LiCuTi4S8 (F-43m)

This crystal was modelled from LiTi2S4 (Fd-3m) by replacing 50% of the Li by Cu in an ordered pattern.

How was it computed?
The geometry is from PBE (our DFT code, 420 eV cutoff) under symmetry constraints. Values from the machine-learned potential PET-OMat-S, r2SCAN (our DFT code) and PBEsol (GPAW) follow a separate relaxation.

Computing times, on virtual CPUs of a shared Intel Xeon (Granite Rapids) server
Method | k-points | One run
PBE (our DFT code) | 5×5×5 | 54 s on 1 CPU
PBEsol (GPAW) | 5×5×5 | not given
r2SCAN (our DFT code) | 5×5×5 | 83 s on 1 CPU
HSEsol (our DFT code) | 3×3×3 | 2.1 min on 2 CPUs
PET-OMat-S | n/a | under 1 s on 1 CPU
One run is the wall time to compute the 14-atom cell from scratch, at fixed geometry with those k-points, plus any analysis of its bands, orbitals and charges, which differs between methods.

The density of states is a broadened average over interpolated bands, and can be 20% or more from the value at the Fermi level itself. The orbitals' densities at the program's own Fermi level add up to more than the PBE density of states. Two such values in three are over 10% too low, and some by half. The formation energy's elemental references include the S8 molecule.

Where are the atoms?
data_LiCuTi4S8
_symmetry_space_group_name_H-M 'F-43m'
_symmetry_Int_Tables_number 216
_cell_length_a 10.079
_cell_length_b 10.079
_cell_length_c 10.079
_cell_angle_alpha 90
_cell_angle_beta 90
_cell_angle_gamma 90
loop_
_atom_site_label
_atom_site_fract_x
_atom_site_fract_y
_atom_site_fract_z
Cu1 0.25 0.25 0.75
Li1 0 0 0
S1 0.1324 0.1324 0.1324
S2 0.1199 0.1199 0.6199
Ti1 0.1249 0.1249 0.3751

What does the calculation predict?
Property | PBE | PET-OMat-S | r2SCAN | PBEsol
Formation energy (eV/atom) | −1.276 | −1.264 | −1.490 | −1.326
Volume per atom (Å³) | 18.28 | 18.28 | 18.09 | 17.62
Bulk modulus (GPa) | 79 | 75 | n/a | n/a
Density of states within 0.4 eV of E_F (states/eV per atom) | 0.49 | n/a | 0.48 | 0.47
Shear modulus (GPa) | 29 | 29 | n/a | n/a

It has no band gap in PBE, and the states at the Fermi level are mainly Ti d.

What is known of its stability?
At 0 K, PBE finds no imaginary vibration at the zone centre.